Relaxed structures: CuSO4

In CuSO4, one O atom in 16 was replaced by N or Cl. All runs used one cell of 24 atoms, in which the atoms and the lattice relaxed.

CuSO4 (P-42c), spin-polarized, relaxed in HISS (doubtful: it relaxed to a cell whose proportions differ from the given one's by over 8%):
{"group": "P-42c", "cell": {"a": 4.856, "c": 6.659}, "sites": [["Cu", "2e", 0, 0, 0], ["O", "8n", 0.1721, 0.3218, 0.6239], ["S", "2b", 0, 0.5, 0.75]]}

N substituting for O in CuSO4 (P-42c), 1 in 16, spin-polarized, relaxed in PBEsol:
24
Lattice="4.7233 4.647 0.0595 -4.7025 4.6273 -0.0107 0.0433 -4.6006 7.17" pbc="T T T"
Cu 0.02 4.848 0.424
O 3.302 3.959 0.74
O -1.681 4.009 0.835
O 1.679 5.827 0.829
S 2.369 4.751 1.591
O 1.168 0.8 1.694
O 1.201 3.861 2.031
S -2.304 4.632 2.034
O -1.641 0.623 2.721
O -1.277 5.488 2.691
O -2.862 3.591 2.959
Cu 0.124 -0.12 3.17
Cu 0.291 4.634 3.647
O -0.653 -1.506 4.35
O -0.693 3.018 4.471
O 1.106 1.371 4.726
N -4.048 1.001 5.053
S 0.133 2.215 5.412
S 0.016 -2.183 5.478
O 0.953 -1.33 6.186
O -0.783 1.382 6.266
O 0.84 3.226 6.313
O -1.008 -2.8 6.428
Cu -0.197 4.781 6.541

N substituting for O in CuSO4 (P-42c), 1 in 16, spin-polarized, relaxed in r2SCAN:
24
Lattice="4.6628 4.6 0.0485 -4.6906 4.6294 0.0043 0.047 -4.5755 7.1912" pbc="T T T"
Cu -0.033 4.82 0.425
O 3.268 3.928 0.766
O -1.726 3.985 0.85
O 1.643 5.774 0.816
S 2.315 4.707 1.589
O 1.143 0.789 1.683
O 1.148 3.827 2.016
S -2.333 4.619 2.04
O -1.667 0.627 2.741
O -1.297 5.467 2.678
O -2.882 3.596 2.975
Cu 0.101 -0.11 3.192
Cu 0.273 4.631 3.654
O -0.657 -1.505 4.391
O -0.713 3.008 4.488
O 1.07 1.369 4.739
N -4.014 1.033 5.094
S 0.099 2.204 5.425
S 0.034 -2.165 5.504
O 0.968 -1.302 6.184
O -0.809 1.368 6.269
O 0.798 3.201 6.334
O -0.96 -2.774 6.476
Cu -0.214 4.763 6.578

Cl substituting for O in CuSO4 (P-42c), 1 in 16, spin-polarized, relaxed in PBEsol:
24
Lattice="4.8809 4.819 0.0195 -4.9963 4.9357 0.1067 -0.0079 -4.7814 6.7544" pbc="T T T"
Cu -0.157 5.098 0.561
O 3.327 4.003 0.819
O 1.47 0.92 0.897
O -1.787 4.129 0.881
O 1.581 5.766 0.897
S 2.457 4.829 1.686
S -2.661 4.952 1.796
O 1.561 3.905 2.472
O -1.594 0.851 2.575
O -3.509 4.063 2.63
O -1.715 5.73 2.676
Cu -0.134 4.644 2.915
Cu 0.011 0.111 3.437
O -0.877 -1.534 4.19
O 0.865 1.659 4.284
O -0.881 3.39 4.303
Cl -3.717 1.563 4.419
S -0.024 2.498 5.141
S -0.139 -2.204 5.266
O -0.948 -3.209 5.967
O -0.901 1.608 5.955
O 0.822 3.356 6.031
O 0.638 -1.307 6.104
Cu -0.108 4.918 6.711

Cl substituting for O in CuSO4 (P-42c), 1 in 16, spin-polarized, relaxed in r2SCAN (doubtful):
24
Lattice="4.9 4.8468 -0.0031 -5.0352 4.9833 0.1141 -0.0199 -4.8284 6.7103" pbc="T T T"
Cu -0.164 5.094 0.459
O 3.353 4.035 0.837
O 1.596 5.766 0.848
O 1.488 0.88 0.874
O -1.809 4.147 0.901
S 2.447 4.854 1.663
S -2.652 5.006 1.787
O 1.547 3.949 2.439
O -1.649 0.859 2.589
O -1.709 5.824 2.61
O -3.476 4.151 2.68
Cu -0.136 4.725 2.987
Cu 0.008 0.125 3.263
O -0.877 -1.547 4.176
O 0.789 1.661 4.247
O -0.923 3.411 4.286
Cl -3.748 1.611 4.392
S -0.081 2.5 5.105
S -0.163 -2.235 5.234
O -0.955 -3.259 5.911
O -0.956 1.632 5.924
O 0.774 3.346 5.993
O 0.61 -1.373 6.099
Cu -0.144 4.926 6.612
